Relaxed structures: LiHfPtAl

One point defect at a time was put into LiHfPtAl: Li vacancy; Pt vacancy. The perfect cell has 32 atoms. Its lattice was held, and the atoms relaxed.

LiHfPtAl (F-43m), relaxed in LDA (VASP):
{"group": "F-43m", "cell": {"a": 6.216}, "sites": [["Al", "4c", 0.25, 0.25, 0.25], ["Hf", "4d", 0.25, 0.25, 0.75], ["Li", "4a", 0, 0, 0], ["Pt", "4b", 0, 0, 0.5]]}

A neutral Li vacancy in LiHfPtAl (F-43m), 32-atom cell, relaxed in r2SCAN (our DFT code):
{"group": "F-43m", "cell": {"a": 12.581}, "sites": [["Al", "16e", 0.1244, 0.1244, 0.8756], ["Al", "16e", 0.1262, 0.1262, 0.3738], ["Hf", "16e", 0.1203, 0.1203, 0.1203], ["Hf", "16e", 0.1251, 0.1251, 0.6251], ["Li", "4b", 0, 0, 0.5], ["Li", "24g", 0.0022, 0.25, 0.25], ["Pt", "4c", 0.25, 0.25, 0.25], ["Pt", "4d", 0.25, 0.25, 0.75], ["Pt", "24f", 0, 0, 0.2517]]}

A neutral Li vacancy in LiHfPtAl (F-43m), 32-atom cell, relaxed in PBEsol (our DFT code):
{"group": "F-43m", "cell": {"a": 12.527}, "sites": [["Al", "16e", 0.1243, 0.1243, 0.8757], ["Al", "16e", 0.1262, 0.1262, 0.3738], ["Hf", "16e", 0.1203, 0.1203, 0.1203], ["Hf", "16e", 0.1252, 0.1252, 0.6252], ["Li", "4b", 0, 0, 0.5], ["Li", "24g", 0.0021, 0.25, 0.25], ["Pt", "4c", 0.25, 0.25, 0.25], ["Pt", "4d", 0.25, 0.25, 0.75], ["Pt", "24f", 0, 0, 0.2519]]}

A neutral Pt vacancy in LiHfPtAl (F-43m), 32-atom cell, relaxed in r2SCAN (our DFT code):
{"group": "F-43m", "cell": {"a": 12.581}, "sites": [["Al", "16e", 0.1234, 0.1234, 0.3766], ["Al", "16e", 0.1257, 0.1257, 0.8743], ["Hf", "16e", 0.1245, 0.1245, 0.1245], ["Hf", "16e", 0.1327, 0.1327, 0.6327], ["Li", "4a", 0, 0, 0], ["Li", "4b", 0, 0, 0.5], ["Li", "24g", 0.0066, 0.25, 0.25], ["Pt", "4c", 0.25, 0.25, 0.25], ["Pt", "24f", 0, 0, 0.2522]]}

A neutral Pt vacancy in LiHfPtAl (F-43m), 32-atom cell, relaxed in PBEsol (our DFT code):
{"group": "F-43m", "cell": {"a": 12.527}, "sites": [["Al", "16e", 0.1233, 0.1233, 0.3767], ["Al", "16e", 0.126, 0.126, 0.874], ["Hf", "16e", 0.1244, 0.1244, 0.1244], ["Hf", "16e", 0.1325, 0.1325, 0.6325], ["Li", "4a", 0, 0, 0], ["Li", "4b", 0, 0, 0.5], ["Li", "24g", 0.0066, 0.25, 0.25], ["Pt", "4c", 0.25, 0.25, 0.25], ["Pt", "24f", 0, 0, 0.2521]]}

A neutral Pt vacancy in LiHfPtAl (F-43m), 32-atom cell, relaxed in LDA (VASP):
{"group": "F-43m", "cell": {"a": 12.432}, "sites": [["Al", "16e", 0.1233, 0.1233, 0.3767], ["Al", "16e", 0.1263, 0.1263, 0.8737], ["Hf", "16e", 0.1244, 0.1244, 0.1244], ["Hf", "16e", 0.1324, 0.1324, 0.6324], ["Li", "4a", 0, 0, 0], ["Li", "4b", 0, 0, 0.5], ["Li", "24g", 0.0065, 0.25, 0.25], ["Pt", "4c", 0.25, 0.25, 0.25], ["Pt", "24f", 0, 0, 0.252]]}
